Relaxed structures: CuI

A uniaxial stress strained a sheet of CuI in its plane, at right angles to a shortest lattice vector. Positive strain is tensile. The atoms and the rest of the lattice relaxed, so that the only stress is the imposed one.

A sheet of CuI, relaxed in PBE (ABINIT):
4
Lattice="0 4.119 0 -4.119 0 0 0 0 16.4673" pbc="T T F"
I -2.059 0 6.52
Cu 0 0 8.234
Cu -2.059 2.059 8.234
I 0 2.059 9.947

A sheet of CuI, relaxed in PBEsol+D3(BJ) (GPAW):
4
Lattice="0 3.9228 0 -3.9228 0 0 0 0 16.4673" pbc="T T F"
I -1.961 0 6.483
Cu 0 0 8.234
Cu -1.961 1.961 8.234
I 0 1.961 9.984

A sheet of CuI, -3% uniaxial strain in its plane, at right angles to a shortest lattice vector, relaxed in PBE (ABINIT) (doubtful):
4
Lattice="0 4.1179 0 -3.9961 0 0 0 0 16.4673" pbc="T T F"
I -1.998 0 6.488
Cu -1.998 2.059 8.198
Cu 0 0 8.269
I 0 2.059 9.979

A sheet of CuI, -3% uniaxial strain in its plane, at right angles to a shortest lattice vector, relaxed in PBEsol+D3(BJ) (GPAW):
4
Lattice="0 3.9248 0 -3.8052 0 0 0 0 16.4673" pbc="T T F"
I -1.903 0 6.453
Cu -1.903 1.962 8.197
Cu 0 0 8.271
I 0 1.962 10.014

A sheet of CuI, -1.5% uniaxial strain in its plane, at right angles to a shortest lattice vector, relaxed in PBE (ABINIT) (doubtful):
4
Lattice="0 4.1215 0 -4.0579 0 0 0 0 16.4673" pbc="T T F"
I -2.029 0 6.506
Cu -2.029 2.061 8.212
Cu 0 0 8.255
I 0 2.061 9.962

A sheet of CuI, -1.5% uniaxial strain in its plane, at right angles to a shortest lattice vector, relaxed in PBEsol+D3(BJ) (GPAW):
4
Lattice="0 3.923 0 -3.864 0 0 0 0 16.4673" pbc="T T F"
I -1.932 0 6.468
Cu -1.932 1.961 8.216
Cu 0 0 8.252
I 0 1.961 9.999

A sheet of CuI, +1.5% uniaxial strain in its plane, at right angles to a shortest lattice vector, relaxed in PBE (ABINIT):
4
Lattice="0 4.1235 0 -4.1815 0 0 0 0 16.4673" pbc="T T F"
I -2.091 0 6.537
Cu 0 0 8.205
Cu -2.091 2.062 8.262
I 0 2.062 9.93

A sheet of CuI, +1.5% uniaxial strain in its plane, at right angles to a shortest lattice vector, relaxed in PBEsol+D3(BJ) (GPAW):
4
Lattice="0 3.9234 0 -3.9817 0 0 0 0 16.4673" pbc="T T F"
I -1.991 0 6.499
Cu 0 0 8.216
Cu -1.991 1.962 8.251
I 0 1.962 9.968

A sheet of CuI, +3% uniaxial strain in its plane, at right angles to a shortest lattice vector, relaxed in PBE (ABINIT):
4
Lattice="0 4.1393 0 -4.2433 0 0 0 0 16.4673" pbc="T T F"
I -2.122 0 6.558
Cu 0 0 8.202
Cu -2.122 2.07 8.265
I 0 2.07 9.909

A sheet of CuI, +3% uniaxial strain in its plane, at right angles to a shortest lattice vector, relaxed in PBEsol+D3(BJ) (GPAW):
4
Lattice="0 3.9254 0 -4.0405 0 0 0 0 16.4673" pbc="T T F"
I -2.02 0 6.515
Cu 0 0 8.201
Cu -2.02 1.963 8.266
I 0 1.963 9.952

A sheet of CuI, +3% uniaxial strain in its plane, at right angles to a shortest lattice vector, other dimensions held, relaxed in PBE (ABINIT):
4
Lattice="0 4.1197 0 -4.2433 0 0 0 0 16.4673" pbc="T T F"
I -2.122 0 6.553
Cu 0 0 8.199
Cu -2.122 2.06 8.268
I 0 2.06 9.915

A sheet of CuI, +3% uniaxial strain in its plane, at right angles to a shortest lattice vector, other dimensions held, relaxed in PBEsol+D3(BJ) (GPAW):
4
Lattice="0 3.9229 0 -4.0405 0 0 0 0 16.4673" pbc="T T F"
I -2.02 0 6.514
Cu 0 0 8.2
Cu -2.02 1.961 8.267
I 0 1.961 9.953
